Relaxed structures: ZnP

In ZnP, every P atom was replaced by As or Sb. Each began in the structure of ZnP, and the atoms and the lattice relaxed within its symmetry.

ZnP (P-1), relaxed in r2SCAN (VASP):
{"group": "P-1", "cell": {"a": 4.018, "b": 4.029, "c": 5.528, "alpha": 90.9, "beta": 107.29, "gamma": 119.58}, "sites": [["P", "2i", 0.4481, 0.9131, 0.2925], ["Zn", "2i", 0.0656, 0.2307, 0.2126]]}

ZnP (P-1), relaxed in PBEsol (Quantum ESPRESSO):
{"group": "P-1", "cell": {"a": 3.995, "b": 4.008, "c": 5.4, "alpha": 89.76, "beta": 72.23, "gamma": 60.52}, "sites": [["P", "2i", 0.4606, 0.0767, 0.7108], ["Zn", "2i", 0.0767, 0.7561, 0.7955]]}

ZnP (P-1), relaxed in LDA (SIESTA):
{"group": "P-1", "cell": {"a": 3.955, "b": 3.977, "c": 5.32, "alpha": 89.18, "beta": 71.63, "gamma": 60.78}, "sites": [["P", "2i", 0.4703, 0.0721, 0.7121], ["Zn", "2i", 0.0825, 0.7489, 0.8048]]}

ZnAs (P-1), relaxed in r2SCAN (VASP):
{"group": "P-1", "cell": {"a": 4.185, "b": 4.19, "c": 5.824, "alpha": 107.1, "beta": 91.19, "gamma": 119.59}, "sites": [["As", "2i", 0.0966, 0.5581, 0.7201], ["Zn", "2i", 0.2204, 0.0643, 0.2086]]}

ZnAs (P-1), relaxed in PBEsol (Quantum ESPRESSO):
{"group": "P-1", "cell": {"a": 4.165, "b": 4.18, "c": 5.711, "alpha": 72.05, "beta": 89.67, "gamma": 60.5}, "sites": [["As", "2i", 0.0875, 0.457, 0.7227], ["Zn", "2i", 0.2313, 0.9239, 0.1997]]}

ZnAs (P-1), relaxed in LDA (SIESTA):
{"group": "P-1", "cell": {"a": 4.132, "b": 4.133, "c": 5.653, "alpha": 71.08, "beta": 89.93, "gamma": 61.09}, "sites": [["As", "2i", 0.0993, 0.4613, 0.7224], ["Zn", "2i", 0.2222, 0.9248, 0.1978]]}

ZnSb (P-1), relaxed in r2SCAN (VASP):
{"group": "P-1", "cell": {"a": 4.483, "b": 4.508, "c": 6.377, "alpha": 107.35, "beta": 91.63, "gamma": 119.27}, "sites": [["Sb", "2i", 0.1082, 0.5553, 0.7308], ["Zn", "2i", 0.2048, 0.0584, 0.1889]]}

ZnSb (P-1), relaxed in PBEsol (Quantum ESPRESSO):
{"group": "P-1", "cell": {"a": 4.439, "b": 4.467, "c": 6.245, "alpha": 71.16, "beta": 89.96, "gamma": 60.95}, "sites": [["Sb", "2i", 0.0947, 0.4701, 0.73], ["Zn", "2i", 0.2214, 0.9216, 0.181]]}

ZnSb (P-1), relaxed in LDA (SIESTA):
{"group": "P-1", "cell": {"a": 4.402, "b": 4.416, "c": 6.184, "alpha": 109.72, "beta": 90.01, "gamma": 118.63}, "sites": [["Sb", "2i", 0.1022, 0.5215, 0.7281], ["Zn", "2i", 0.2153, 0.0809, 0.178]]}

ZnAs (P-1), held on the lattice of ZnP, relaxed in r2SCAN (VASP):
{"group": "P-1", "cell": {"a": 4.019, "b": 4.03, "c": 5.53, "alpha": 90.89, "beta": 107.27, "gamma": 119.58}, "sites": [["As", "2i", 0.479, 0.9332, 0.2798], ["Zn", "2i", 0.0953, 0.2523, 0.1926]]}

ZnAs (P-1), held on the lattice of ZnP, relaxed in PBEsol (Quantum ESPRESSO):
{"group": "P-1", "cell": {"a": 3.994, "b": 4.009, "c": 5.408, "alpha": 89.87, "beta": 72.22, "gamma": 60.52}, "sites": [["As", "2i", 0.4993, 0.0581, 0.7199], ["Zn", "2i", 0.1125, 0.7356, 0.8158]]}

ZnAs (P-1), held on the lattice of ZnP, relaxed in LDA (SIESTA):
{"group": "P-1", "cell": {"a": 3.953, "b": 3.978, "c": 5.323, "alpha": 89.25, "beta": 71.65, "gamma": 60.79}, "sites": [["As", "2i", 0.483, 0.9508, 0.2833], ["Zn", "2i", 0.1225, 0.7235, 0.8293]]}
